Relaxed structures: NiB

The amount of C in NiB was varied, by putting it in place of one B atom in cells of 24, 16 and 8 atoms. In each cell the atoms and the lattice relaxed.

C substituting for B in NiB (Cmcm), 8.33% C, relaxed in r2SCAN (VASP):
{"group": "Imm2", "cell": {"a": 5.836, "b": 8.954, "c": 7.275}, "sites": [["B", "2a", 0, 0, 0.941], ["B", "4c", 0.2385, 0.5, 0.3183], ["B", "4d", 0, 0.163, 0.4455], ["B", "4d", 0, 0.3345, 0.9439], ["B", "8e", 0.2494, 0.3347, 0.805], ["C", "2b", 0, 0.5, 0.4288], ["Ni", "2a", 0, 0, 0.2269], ["Ni", "2b", 0, 0.5, 0.7188], ["Ni", "4c", 0.2486, 0.5, 0.0235], ["Ni", "4d", 0, 0.1672, 0.7309], ["Ni", "4d", 0, 0.3272, 0.2272], ["Ni", "8e", 0.2496, 0.1725, 0.0215]]}

C substituting for B in NiB (Cmcm), 8.33% C, relaxed in PBEsol (VASP):
{"group": "Imm2", "cell": {"a": 5.841, "b": 8.875, "c": 7.27}, "sites": [["B", "2a", 0, 0, 0.9417], ["B", "4c", 0.2384, 0.5, 0.3171], ["B", "4d", 0, 0.1625, 0.4456], ["B", "4d", 0, 0.3343, 0.944], ["B", "8e", 0.2493, 0.3349, 0.805], ["C", "2b", 0, 0.5, 0.4301], ["Ni", "2a", 0, 0, 0.2264], ["Ni", "2b", 0, 0.5, 0.7183], ["Ni", "4c", 0.2481, 0.5, 0.024], ["Ni", "4d", 0, 0.1665, 0.7311], ["Ni", "4d", 0, 0.3272, 0.2272], ["Ni", "8e", 0.2491, 0.3283, 0.5214]]}

C substituting for B in NiB (Cmcm), 12.5% C, relaxed in r2SCAN (VASP):
16
Lattice="1.532 -3.6191 2.9166 1.532 3.6191 2.9166 -6.0432 0 -0.0419" pbc="T T T"
B -1.513 0.515 0.701
B -4.537 0.408 0.775
Ni -4.517 -2.489 2.148
C -4.517 -0.385 2.148
Ni -0.075 1.08 2.122
Ni -1.495 -2.589 2.169
B -1.495 -0.527 2.169
Ni -2.915 1.08 2.216
Ni -0.034 -1.049 3.598
B 1.547 0.408 3.563
B -1.477 0.515 3.638
Ni 1.468 2.529 3.59
Ni -2.926 -1.09 3.665
Ni -1.424 2.57 3.657
B -1.48 -0.488 5.093
B 1.554 -0.488 5.078

C substituting for B in NiB (Cmcm), 12.5% C, relaxed in PBEsol (VASP):
16
Lattice="1.5151 -3.6138 2.9153 1.5151 3.6138 2.9153 -5.9927 0 -0.0334" pbc="T T T"
B -1.499 0.513 0.704
B -4.499 0.415 0.779
Ni -0.067 1.077 2.132
Ni -1.486 -2.584 2.172
Ni -4.482 -2.487 2.155
B -1.486 -0.525 2.172
C -4.482 -0.391 2.155
Ni -2.904 1.077 2.212
Ni -0.029 -1.049 3.599
B 1.528 0.415 3.565
B -1.472 0.513 3.64
Ni 1.462 2.527 3.599
Ni -2.917 -1.087 3.66
Ni -1.427 2.565 3.66
B -1.476 -0.49 5.095
B 1.535 -0.49 5.079

C substituting for B in NiB (Cmcm), 25% C, relaxed in r2SCAN (VASP):
8
Lattice="1.5297 -3.5778 0 3.1007 0.0173 2.8605 -3.1007 -0.0173 2.8605" pbc="T T T"
Ni -0.013 -1.069 0.662
Ni 1.424 -2.466 2.145
B -1.521 -0.502 2.145
C 1.56 -0.408 2.145
B 3.074 -3.14 3.48
Ni -0.013 -1.069 3.628
B -0.027 -3.158 3.671
Ni 1.636 -2.5 5.006

C substituting for B in NiB (Cmcm), 25% C, relaxed in PBEsol (VASP):
8
Lattice="1.5199 -3.5723 0 3.074 0.0143 2.8592 -3.074 -0.0143 2.8592" pbc="T T T"
Ni -0.011 -1.064 0.665
Ni 1.423 -2.463 2.144
B -1.507 -0.499 2.144
C 1.539 -0.417 2.144
B 3.051 -3.133 3.478
Ni -0.011 -1.064 3.624
B -0.023 -3.147 3.67
Ni 1.62 -2.501 5.004
